Tetragonal CdHfZn from first principles

CdHfZn was modelled from MgHfZn (I4mm) by replacing Mg by Cd.

How was it computed?
Structure relaxed by r2SCAN in our DFT code. Relaxed separately: the hybrid HSE06 (our DFT code).

Computing times, on virtual CPUs of a shared AMD EPYC server
Method | k-points | One run
r2SCAN (our DFT code) | 12×12×12 | 66 s on 1 CPU
OFR2 (VASP) | 12×12×12 | not given
r2SCAN+rVV10 (our DFT code) | 12×12×12 | 38 s on 1 CPU
HSE06 (our DFT code) | 10×10×10 | 43 s on 6 CPUs
One run is the wall time to compute the 3-atom cell from scratch, at fixed geometry with those k-points, plus any analysis of its bands, orbitals and charges, which differs between methods.

The plasma energy is the unscreened one, from the bands' slopes on the Fermi surface, which was sampled on a fine grid of its own, and not on the k-mesh. It is not the plasmon's energy, which is shifted by transitions between bands. Among metals that have been measured, Drude fits to optical data mostly come within 10% of such values for simple and noble metals. They are up to about 40% lower for transition metals and their compounds, and lower still for strongly correlated ones. The mean over directions is a root mean square, and can be far from the value in any one direction: here the values in the basal plane and along c differ by a factor of up to 1.5. Spin-orbit coupling can matter with Hf: in tests on metals with 5d elements, it lowered the plasma energy by 5% typically and 17% at most. The resistivity is only the part that phonons cause in a perfect, ordered crystal, by the Boltzmann equation with harmonic phonons and no thermal expansion. In tests, half of 74 compounds measured 1.1 to 2 times r2SCAN's value, or 1.2 to 2.1 times PBEsol's, in part from their defects. A quarter measured more, carbides often several times as much, and a few about a third less than was computed. Spin-orbit coupling is left out, and can matter with Hf: in tests with Ta, W, Re, Ir and Pt, leaving it out put the resistivity 4 to 36% low. The mean over directions is the inverse of the mean conductivity, and is near a polycrystal's value. HSE06 tends to make a metal's bands too wide and its moments too large, so a GGA is often nearer to measurement.

What does the calculation predict?
Formation energy (eV/atom): r2SCAN gives −0.097, HSE06 gives −0.077
Volume per atom (Å³): r2SCAN gives 18.61, HSE06 gives 19.09
Resistivity from phonons at 300 K (mean over directions), in μΩ cm: r2SCAN gives 16.6
Drude plasma energy (mean over directions), in eV: r2SCAN gives 5.08

It has no band gap in r2SCAN, and the states at the Fermi level are mainly Hf d. It has none in HSE06 either. Local-orbital LDA in the program SIESTA disagrees on the volume per atom, giving 17.24 Å³.

What is known of its stability?
At 0 K, r2SCAN finds no imaginary vibration in a supercell of 192 atoms.

Where are the atoms?
The crystal is tetragonal (I4mm). Its primitive cell in extended XYZ format, in Å:
3
Lattice="0 -3.0576 0 -3.0576 0 0 1.5288 -1.5288 -5.9715" pbc="T T T"
Cd 0 -3.058 -0.022
Zn 0 -3.058 -4.132
Hf -1.529 -1.529 -2.293